Relaxed structures: Al2InGa9N12

One point defect at a time was put into Al2InGa9N12: N vacancy (site 1 of 8); Al-on-Ga antisite (site 4 of 6). The perfect cell has 24 atoms. Its lattice was held, and the atoms relaxed.

A neutral N vacancy (site 1 of 8) in Al2InGa9N12 (Cm), 24-atom cell, relaxed in PBEsol (VASP):
23
Lattice="2.5971 0 -4.8855 -5.8879 4.7995 0.0005 5.8879 4.7995 -0.0005" pbc="T T T"
Ga -0.564 3.159 -4.472
Ga 5.344 4.773 -4.47
Ga -0.591 6.367 -4.546
Al 2.153 1.591 -4.072
Al 2.206 8.054 -4.072
In 1.972 5.051 -3.986
N 7.106 4.772 -3.576
N 1.134 3.087 -3.536
N -2.027 3.171 -3.171
N -2.028 6.396 -3.195
N 3.981 4.802 -3.102
Ga -1.869 4.798 -2.078
Ga 4.023 3.176 -2.045
Ga 4.063 6.395 -2.008
Ga 0.846 3.184 -1.617
Ga 0.938 6.411 -1.647
Ga 0.846 9.57 -1.645
N -0.121 4.825 -1.23
N -0.119 1.58 -1.053
N -0.147 7.959 -1.069
N 2.59 3.196 -0.721
N -3.307 4.738 -0.744
N 2.639 6.368 -0.68

A neutral Al-on-Ga antisite (site 4 of 6) in Al2InGa9N12 (Cm), 24-atom cell, relaxed in PBEsol (VASP):
24
Lattice="2.5971 0 -4.8855 -5.8879 4.7995 0.0005 5.8879 4.7995 -0.0005" pbc="T T T"
Ga -0.611 3.177 -4.487
Ga 5.385 4.8 -4.471
Ga -0.611 6.422 -4.487
Al 2.151 1.561 -4.065
In 2.154 4.8 -4.082
Al 2.151 8.038 -4.065
N 1.1 3.034 -3.563
N 1.1 6.566 -3.563
N 7.112 4.8 -3.514
N -2.053 3.177 -3.167
N -2.053 6.422 -3.167
N 4.035 4.8 -3.083
Ga -1.905 4.8 -2.082
Ga 4.061 3.186 -2.008
Ga 4.061 6.413 -2.008
Ga 0.861 3.161 -1.647
Al 6.742 4.8 -1.628
Ga 0.861 6.438 -1.647
N -0.123 4.8 -1.296
N -0.106 1.559 -1.053
N -0.106 8.04 -1.053
N 2.59 3.219 -0.722
N -3.328 4.8 -0.716
N 2.59 6.38 -0.722
